Relaxed structures: AgHgSI

In AgHgSI, one I atom in 8 (6-fold site) was replaced by Cl or Br. All runs used one cell of 32 atoms, in which the atoms and the lattice relaxed.

AgHgSI (Pmma), relaxed in SOGGA (VASP):
{"group": "Pmma", "cell": {"a": 9.653, "b": 4.535, "c": 10.1}, "sites": [["Ag", "4j", 0.0949, 0.5, 0.7187], ["Hg", "2a", 0, 0, 0], ["Hg", "2e", 0.25, 0, 0.2711], ["I", "2f", 0.25, 0.5, 0.4871], ["I", "2f", 0.25, 0.5, 0.9763], ["S", "4i", 0.0037, 0, 0.2379]]}

AgHgSI (Pmma), relaxed in LDA (SIESTA) (doubtful: it relaxed to a cell whose proportions differ from the given one's by over 8%):
{"group": "Pmma", "cell": {"a": 9.267, "b": 4.582, "c": 10.022}, "sites": [["Ag", "4j", 0.0925, 0.5, 0.7188], ["Hg", "2a", 0, 0, 0], ["Hg", "2e", 0.25, 0, 0.2774], ["I", "2f", 0.25, 0.5, 0.477], ["I", "2f", 0.25, 0.5, 0.9962], ["S", "4i", 0.0082, 0, 0.7591]]}

Cl substituting for I (6-fold site) in AgHgSI (Pmma), 1 in 8, relaxed in r2SCAN (VASP):
{"group": "Amm2", "cell": {"a": 10.022, "b": 9.289, "c": 20.207}, "sites": [["Ag", "4c", 0.1545, 0, 0.8612], ["Ag", "4c", 0.1832, 0, 0.3558], ["Ag", "4c", 0.324, 0, 0.6408], ["Ag", "4c", 0.3386, 0, 0.1451], ["Cl", "2a", 0, 0, 0.9785], ["Hg", "4d", 0, 0.2427, 0.1321], ["Hg", "4e", 0.5, 0.2385, 0.8705], ["Hg", "8f", 0.2441, 0.2453, 0.9994], ["I", "2a", 0, 0, 0.2484], ["I", "2a", 0, 0, 0.4843], ["I", "2a", 0, 0, 0.7439], ["I", "2b", 0.5, 0, 0.0152], ["I", "2b", 0.5, 0, 0.259], ["I", "2b", 0.5, 0, 0.5141], ["I", "2b", 0.5, 0, 0.7511], ["S", "8f", 0.2374, 0.2457, 0.1182], ["S", "8f", 0.2602, 0.2456, 0.881]]}

Cl substituting for I (6-fold site) in AgHgSI (Pmma), 1 in 8, relaxed in PBEsol (VASP):
{"group": "Amm2", "cell": {"a": 9.696, "b": 9.082, "c": 20.254}, "sites": [["Ag", "4c", 0.1546, 0, 0.8562], ["Ag", "4c", 0.1561, 0, 0.3621], ["Ag", "4c", 0.3423, 0, 0.6398], ["Ag", "4c", 0.3464, 0, 0.1394], ["Cl", "2b", 0.5, 0, 0.0223], ["Hg", "4d", 0, 0.2447, 0.1335], ["Hg", "4e", 0.5, 0.2488, 0.8633], ["Hg", "8f", 0.2556, 0.2434, 0.0003], ["I", "2a", 0, 0, 0.2461], ["I", "2a", 0, 0, 0.4892], ["I", "2a", 0, 0, 0.7407], ["I", "2a", 0, 0, 0.9865], ["I", "2b", 0.5, 0, 0.2562], ["I", "2b", 0.5, 0, 0.512], ["I", "2b", 0.5, 0, 0.755], ["S", "8f", 0.2469, 0.2479, 0.1187], ["S", "8f", 0.2556, 0.2474, 0.8818]]}

Cl substituting for I (6-fold site) in AgHgSI (Pmma), 1 in 8, relaxed in SOGGA (VASP):
{"group": "Amm2", "cell": {"a": 9.615, "b": 9.053, "c": 20.116}, "sites": [["Ag", "4c", 0.1541, 0, 0.8565], ["Ag", "4c", 0.1557, 0, 0.3628], ["Ag", "4c", 0.3433, 0, 0.639], ["Ag", "4c", 0.3464, 0, 0.1391], ["Cl", "2b", 0.5, 0, 0.0212], ["Hg", "4d", 0, 0.2444, 0.1336], ["Hg", "4e", 0.5, 0.2488, 0.8631], ["Hg", "8f", 0.2557, 0.2431, 0.0003], ["I", "2a", 0, 0, 0.2459], ["I", "2a", 0, 0, 0.4904], ["I", "2a", 0, 0, 0.7402], ["I", "2a", 0, 0, 0.9875], ["I", "2b", 0.5, 0, 0.2566], ["I", "2b", 0.5, 0, 0.5106], ["I", "2b", 0.5, 0, 0.7552], ["S", "8f", 0.2483, 0.2479, 0.1191], ["S", "8f", 0.2542, 0.2473, 0.8815]]}

Br substituting for I (6-fold site) in AgHgSI (Pmma), 1 in 8, relaxed in r2SCAN (VASP):
{"group": "Amm2", "cell": {"a": 10.071, "b": 9.297, "c": 20.187}, "sites": [["Ag", "4c", 0.1612, 0, 0.8587], ["Ag", "4c", 0.1821, 0, 0.3554], ["Ag", "4c", 0.3227, 0, 0.6421], ["Ag", "4c", 0.3352, 0, 0.1447], ["Br", "2a", 0, 0, 0.9823], ["Hg", "4d", 0, 0.2437, 0.1315], ["Hg", "4e", 0.5, 0.2414, 0.8701], ["Hg", "8f", 0.246, 0.247, 0.9997], ["I", "2a", 0, 0, 0.248], ["I", "2a", 0, 0, 0.4838], ["I", "2a", 0, 0, 0.7443], ["I", "2b", 0.5, 0, 0.0156], ["I", "2b", 0.5, 0, 0.2575], ["I", "2b", 0.5, 0, 0.5151], ["I", "2b", 0.5, 0, 0.7516], ["S", "8f", 0.2367, 0.2469, 0.1186], ["S", "8f", 0.2616, 0.2467, 0.8809]]}

Br substituting for I (6-fold site) in AgHgSI (Pmma), 1 in 8, relaxed in PBEsol (VASP):
{"group": "Amm2", "cell": {"a": 9.707, "b": 9.082, "c": 20.29}, "sites": [["Ag", "4c", 0.155, 0, 0.8569], ["Ag", "4c", 0.1561, 0, 0.3611], ["Ag", "4c", 0.3426, 0, 0.6403], ["Ag", "4c", 0.344, 0, 0.1412], ["Br", "2b", 0.5, 0, 0.0173], ["Hg", "4d", 0, 0.2463, 0.1339], ["Hg", "4e", 0.5, 0.2483, 0.864], ["Hg", "8f", 0.2541, 0.245, 0.0001], ["I", "2a", 0, 0, 0.2454], ["I", "2a", 0, 0, 0.4885], ["I", "2a", 0, 0, 0.7417], ["I", "2a", 0, 0, 0.9867], ["I", "2b", 0.5, 0, 0.2564], ["I", "2b", 0.5, 0, 0.5124], ["I", "2b", 0.5, 0, 0.7552], ["S", "8f", 0.2463, 0.2484, 0.1186], ["S", "8f", 0.2554, 0.2481, 0.8817]]}

Br substituting for I (6-fold site) in AgHgSI (Pmma), 1 in 8, relaxed in SOGGA (VASP):
{"group": "Amm2", "cell": {"a": 9.623, "b": 9.056, "c": 20.154}, "sites": [["Ag", "4c", 0.1545, 0, 0.8572], ["Ag", "4c", 0.1559, 0, 0.3618], ["Ag", "4c", 0.3438, 0, 0.6395], ["Ag", "4c", 0.3445, 0, 0.1408], ["Br", "2b", 0.5, 0, 0.0161], ["Hg", "4d", 0, 0.2461, 0.1342], ["Hg", "4e", 0.5, 0.2481, 0.8639], ["Hg", "8f", 0.254, 0.2447, 0.0002], ["I", "2a", 0, 0, 0.2452], ["I", "2a", 0, 0, 0.4896], ["I", "2a", 0, 0, 0.7412], ["I", "2a", 0, 0, 0.9877], ["I", "2b", 0.5, 0, 0.2569], ["I", "2b", 0.5, 0, 0.511], ["I", "2b", 0.5, 0, 0.7556], ["S", "8f", 0.2477, 0.2484, 0.119], ["S", "8f", 0.254, 0.2481, 0.8813]]}

Br substituting for I (6-fold site) in AgHgSI (Pmma), 1 in 8, relaxed in LDA (SIESTA) (doubtful: it relaxed to a cell whose proportions differ from the given one's by over 8%):
{"group": "Amm2", "cell": {"a": 9.188, "b": 9.158, "c": 20.051}, "sites": [["Ag", "4c", 0.1576, 0, 0.3627], ["Ag", "4c", 0.1579, 0, 0.856], ["Ag", "4c", 0.3418, 0, 0.6391], ["Ag", "4c", 0.3429, 0, 0.1412], ["Br", "2b", 0.5, 0, 0.005], ["Hg", "4d", 0, 0.2452, 0.1369], ["Hg", "4e", 0.5, 0.248, 0.8607], ["Hg", "8f", 0.2561, 0.2424, 0.0002], ["I", "2a", 0, 0, 0.2404], ["I", "2a", 0, 0, 0.4998], ["I", "2a", 0, 0, 0.7352], ["I", "2a", 0, 0, 0.999], ["I", "2b", 0.5, 0, 0.2628], ["I", "2b", 0.5, 0, 0.5008], ["I", "2b", 0.5, 0, 0.7606], ["S", "8f", 0.2409, 0.2478, 0.8803], ["S", "8f", 0.2614, 0.2484, 0.1203]]}
